Relaxed structures: HfAuN

The outermost plane of Au on both faces of a (010) film of HfAuN was replaced by Cu, Ag or Hg. The film has 15 atoms in its cell. They relaxed, at the in-plane lattice that an earlier step gave it.

A (010) film of HfAuN, about 10 Å thick (on the ordered crystal's own axes), relaxed in PBEsol:
15
Lattice="6.3317 0 0 0 3.6806 0 0 0 21.0605" pbc="T T F"
Au 0.092 1.84 6.465
N 3.283 1.84 6.482
Hf 2.333 0 6.588
N 2.954 0 8.504
Au 6.257 0 8.501
Hf 4.027 1.84 8.455
Hf 2.295 0 10.53
Au 0.052 1.84 10.53
N 3.352 1.84 10.53
N 2.954 0 12.556
Au 6.257 0 12.559
Hf 4.027 1.84 12.605
Hf 2.333 0 14.472
Au 0.092 1.84 14.596
N 3.283 1.84 14.579

A (010) film of HfAuN, about 10 Å thick (on the ordered crystal's own axes), relaxed in r2SCAN:
15
Lattice="6.3317 0 0 0 3.6806 0 0 0 21.0605" pbc="T T F"
Au 0.12 1.84 6.37
N 3.321 1.84 6.445
Hf 2.356 0 6.526
Hf 4.008 1.84 8.432
N 2.909 0 8.474
Au 6.218 0 8.455
Hf 2.296 0 10.53
Au 0.071 1.84 10.53
N 3.362 1.84 10.53
N 2.909 0 12.586
Au 6.218 0 12.605
Hf 4.008 1.84 12.628
Hf 2.356 0 14.535
N 3.321 1.84 14.616
Au 0.12 1.84 14.691

A (010) film of HfAuN, about 10 Å thick (on the ordered crystal's own axes), with Cu for the outermost Au, relaxed in PBEsol:
15
Lattice="6.3317 0 0 0 3.6806 0 0 0 21.1306" pbc="T T F"
N 3.196 1.84 6.546
Hf 2.311 0 6.736
Cu 0.04 1.84 6.811
Au 6.321 0 8.499
Hf 4.058 1.84 8.532
N 3.039 0 8.585
Hf 2.289 0 10.565
Au 0.029 1.84 10.565
N 3.342 1.84 10.565
N 3.039 0 12.546
Au 6.321 0 12.632
Hf 4.058 1.84 12.599
Cu 0.04 1.84 14.32
Hf 2.311 0 14.395
N 3.196 1.84 14.585

A (010) film of HfAuN, about 10 Å thick (on the ordered crystal's own axes), with Cu for the outermost Au, relaxed in r2SCAN:
15
Lattice="6.3317 0 0 0 3.6806 0 0 0 21.1306" pbc="T T F"
N 3.248 1.84 6.507
Hf 2.34 0 6.663
Cu 0.043 1.84 6.721
Au 6.291 0 8.444
Hf 4.044 1.84 8.512
N 2.991 0 8.554
Hf 2.283 0 10.565
Au 0.045 1.84 10.565
N 3.35 1.84 10.565
N 2.991 0 12.576
Hf 4.044 1.84 12.618
Au 6.291 0 12.686
Cu 0.043 1.84 14.41
Hf 2.34 0 14.468
N 3.248 1.84 14.624

A (010) film of HfAuN, about 10 Å thick (on the ordered crystal's own axes), with Ag for the outermost Au, relaxed in PBEsol:
15
Lattice="6.3317 0 0 0 3.6806 0 0 0 21.1306" pbc="T T F"
N 3.273 1.84 6.534
Ag 6.276 1.84 6.469
Hf 2.37 0 6.684
Au 6.321 0 8.496
Hf 4.057 1.84 8.549
N 3.015 0 8.573
Hf 2.273 0 10.565
Au 0.033 1.84 10.565
N 3.328 1.84 10.565
N 3.015 0 12.558
Au 6.321 0 12.635
Hf 4.057 1.84 12.581
Hf 2.37 0 14.447
N 3.273 1.84 14.596
Ag 6.276 1.84 14.661

A (010) film of HfAuN, about 10 Å thick (on the ordered crystal's own axes), with Ag for the outermost Au, relaxed in r2SCAN:
15
Lattice="6.3317 0 0 0 3.6806 0 0 0 21.1306" pbc="T T F"
Ag 6.29 1.84 6.362
N 3.318 1.84 6.494
Hf 2.401 0 6.612
Au 6.281 0 8.443
N 2.966 0 8.541
Hf 4.044 1.84 8.529
Hf 2.266 0 10.565
Au 0.053 1.84 10.565
N 3.339 1.84 10.565
N 2.966 0 12.59
Hf 4.044 1.84 12.602
Au 6.281 0 12.688
Hf 2.401 0 14.519
N 3.318 1.84 14.637
Ag 6.29 1.84 14.769

A (010) film of HfAuN, about 10 Å thick (on the ordered crystal's own axes), with Hg for the outermost Au, relaxed in PBEsol:
15
Lattice="6.3317 0 0 0 3.6806 0 0 0 21.1306" pbc="T T F"
Hg 0.04 1.84 6.22
N 3.336 1.84 6.539
Hf 2.381 0 6.645
Au 6.29 0 8.483
N 2.973 0 8.565
Hf 4.037 1.84 8.562
Hf 2.224 0 10.565
N 3.274 1.84 10.565
Au 6.31 1.84 10.565
N 2.973 0 12.566
Au 6.29 0 12.648
Hf 4.037 1.84 12.569
Hf 2.381 0 14.485
N 3.336 1.84 14.592
Hg 0.04 1.84 14.911

A (010) film of HfAuN, about 10 Å thick (on the ordered crystal's own axes), with Hg for the outermost Au, relaxed in r2SCAN:
15
Lattice="6.3317 0 0 0 3.6806 0 0 0 21.1306" pbc="T T F"
Hg 0.027 1.84 6.087
N 3.332 1.84 6.515
Hf 2.372 0 6.619
Au 6.286 0 8.443
N 2.965 0 8.547
Hf 4.041 1.84 8.541
Hf 2.239 0 10.565
Au 0.001 1.84 10.565
N 3.302 1.84 10.565
N 2.965 0 12.584
Hf 4.041 1.84 12.589
Au 6.286 0 12.688
Hf 2.372 0 14.512
N 3.332 1.84 14.616
Hg 0.027 1.84 15.044
